Relaxed structures: Pb2SnS2Se

In Pb2SnS2Se, every Sn atom was replaced by Mg, Zn or Ge. Each began in the structure of Pb2SnS2Se, and the atoms and the lattice relaxed within its symmetry.

Pb2SnS2Se (P3m1), relaxed in PBE (Quantum ESPRESSO):
{"group": "P3m1", "cell": {"a": 4.258, "c": 10.445}, "sites": [["Pb", "1a", 0, 0, 0.0091], ["Pb", "1b", "1/3", "2/3", 0.3395], ["S", "1a", 0, 0, 0.4991], ["S", "1c", "2/3", "1/3", 0.1676], ["Se", "1b", "1/3", "2/3", 0.8239], ["Sn", "1c", "2/3", "1/3", 0.6609]]}

Pb2ZnS2Se (P3m1), held on the lattice of Pb2SnS2Se, relaxed in PBE (Quantum ESPRESSO):
{"group": "P3m1", "cell": {"a": 4.257, "c": 10.444}, "sites": [["Pb", "1a", 0, 0, 0.0131], ["Pb", "1b", "1/3", "2/3", 0.365], ["S", "1a", 0, 0, 0.5002], ["S", "1c", "2/3", "1/3", 0.1482], ["Se", "1b", "1/3", "2/3", 0.7748], ["Zn", "1c", "2/3", "1/3", 0.6987]]}
